Ga2Al2Te3SSe2 (P1)

This crystal was modelled from GaAlS2Se (Cm; itself made from Ga2S3 by substitution) by replacing 75% of the S by Te in an ordered pattern.

Method
r2SCAN: meta-GGA DFT, gave the structure
HSE06: hybrid DFT, relaxed for itself
PBEsol: plane-wave DFT, relaxed for itself

Computing times, on virtual CPUs of a shared AMD EPYC server
Method | k-points | One run
r2SCAN | 6×6×5 | 3.6 min on 2 CPUs
PBEsol | 6×6×5 | 4.3 min on 1 CPU
HSE06 | 3×3×3 | 87 s on 2 CPUs
HISS | 3×3×3 | 80 s on 2 CPUs
One run is the wall time to compute the 10-atom cell from scratch, at fixed geometry with those k-points, plus any analysis of its bands, orbitals and charges, which differs between methods. Semilocal runs correct the energies, forces and stresses of HSE06 and HISS for a coarse k-mesh, and a single run's time leaves them out.

Spin-orbit coupling is left out of the properties listed below, though the crystal holds Te. The formation energy's elemental references include the S8 molecule. The HSE06 k-mesh is coarse, which can put its gap about 0.05 eV off.

Properties
Property | r2SCAN | HSE06 | PBEsol
Band gap (eV) | 1.01 | 1.50 | 0.58
Formation energy (eV/atom) | −0.655 | −0.655 | −0.495
Volume per atom (Å³) | 28.66 | 28.75 | 27.54
Harmonic-mean electron mass (m_e) | 0.314 | 0.310 | n/a
Harmonic-mean hole mass (m_e) | 0.84 | 0.80 | n/a

In r2SCAN the gap is indirect; the valence edge is mainly Te p.

Stability
At 0 K, r2SCAN finds no imaginary vibration at the zone centre. Its r2SCAN energy of mixing from GaAlS2Se and GaAlTe2Se in the Cm structure is +12 meV/atom.

Structure
The crystal is triclinic (P1). Its primitive cell in extended XYZ format, in Å:
10
Lattice="-3.0017 2.0067 6.0844 -2.9397 2.0226 -5.9418 -5.9243 -4.0045 0.1529" pbc="T T T"
Al -6.049 0.039 -1.73
Al -3.133 1.997 4.047
Te -7.362 0.008 4.215
Te -4.336 2.051 -1.715
Te -1.618 -0.015 0.034
S -7.219 -0.03 0.139
Ga -5.955 0.012 1.968
Ga -8.866 -1.979 -3.81
Se -7.375 0.034 -3.778
Se -4.456 2.019 2.028